Relaxed structures: Hf3Se5Te

In a sheet of Hf3Se5Te, a fraction x of the Se atoms was replaced by S. Every composition used one cell of 9 atoms with 5 of these sites, and the atoms and the in-plane lattice relaxed.

A sheet of Hf3Se4STe, relaxed in PBE (VASP):
9
Lattice="6.5514 0.0024 0 -3.2736 5.6701 0 0 0 16.3806" pbc="T T F"
Se 1.119 1.891 6.456
Se 4.356 3.76 6.456
S 4.354 0.025 6.655
Hf -1.073 1.869 8.001
Hf 2.158 3.829 8.001
Hf -1.081 5.644 8.001
Se 0.017 0 9.584
Se -0.007 3.766 9.584
Te 3.268 1.906 9.887

A sheet of Hf3Se2S3Te, relaxed in PBE (VASP):
9
Lattice="6.4682 0 0 -3.2341 5.6098 0 0 0 16.3221" pbc="T T F"
Se 4.292 0.037 6.442
Se 4.292 3.703 6.442
S 1.122 1.87 6.644
Hf -1.006 1.87 8.029
Hf 2.119 3.765 8.028
Hf -1.115 5.585 8.028
S -0.009 3.755 9.421
S 3.225 5.594 9.421
Te 3.251 1.87 9.925

A sheet of Hf3SeS4Te, relaxed in PBE (VASP):
9
Lattice="6.4342 -0.0037 0 -3.2203 5.5778 0 0 0 16.2929" pbc="T T F"
Se 4.269 0.033 6.397
S 1.114 1.857 6.598
S 4.267 3.677 6.598
Hf -1.014 1.878 7.988
Hf 2.129 3.74 7.988
Hf -1.122 5.534 7.988
S 6.417 -0.003 9.399
S 0.006 3.733 9.399
Te 3.224 1.843 9.903
